Magnetic moments of Zr2MnP2 (P63/mmc)

The starting structure is that of Zr2NiP2 (P63/mmc), with Ni replaced by Mn.

VASP relaxed the atoms and the lattice in PBE, with PBE PAW potentials (P, Mn_pv, Zr_sv), a 520 eV cutoff, Gaussian smearing of 0.1 eV and 8×8×2 k-points along the computed cell's own vectors. The spins are collinear and spin–orbit coupling is left out, so no moment has an orbital part. An atom's moment is the part within a sphere round it, so the atoms' moments needn't add up to the cell's. In a test, such moments on V to Ni lay typically 0.2 to 0.4 μB from measured ordered moments. In a test, a search of spin orders like the one below ended with antiparallel spins for three in four known antiferromagnets, and with parallel ones for seven in eight ferromagnets.

Computing times, on virtual CPUs of a shared server
Method | k-points | Work | Runs | Total CPU time
PBE (VASP) | 8×8×2 | 1 cell of 10 atoms, relaxed | 7 | 4 h
A total includes any relaxation, mostly from another method's geometry, and further runs for band edges, spin states, other properties or references, whose cells and meshes can differ.

A machine-learned potential finds that the relaxed structure, once disturbed, distorts and gains about 62 meV per atom or more. The PBE formation energy is against the pure elements, each relaxed by the same method, and has no fitted corrections. In a test on known compounds, such values lay typically 0.05 eV per atom from measured enthalpies, and over 0.18 in one case of ten. It doesn't show whether the crystal is stable against other compounds.

The crystal is hexagonal, P63/mmc (No. 194), with a = 3.967 Å, c = 11.871 Å. These and the sites are of the conventional cell, and the computed one has 10 atoms.

Element | Site | Position | Spin moment in PBE (μB)
P | 2a | 0, 0, 0 | 0.00
P | 2d | 2/3, 1/3, 1/4 | 0.01
Mn | 2b | 0, 0, 1/4 | 0.92
Zr | 4f | 1/3, 2/3, 0.1145 | −0.02

Net spin moment of the 10-atom cell: PBE gives 1.90 μB
Formation energy: PBE gives −1.031 eV/atom
Volume: PBE gives 16.18 Å³ per atom

In PBE the state given has parallel spins, and no gap or one of under 0.1 eV. Its spins started with sizes of 4 μB on Mn. The crystal was first relaxed from a start with parallel spins, and two other patterns of signs were then tried at that geometry. The first state is the one given. The nearest other had antiparallel spins that cancel, and lay 4 meV per atom of Mn above it. So small a difference leaves the true order open. The relaxation kept the symmetry of the atoms and their starting spins. Any distortions of under 0.02 Å were then averaged out.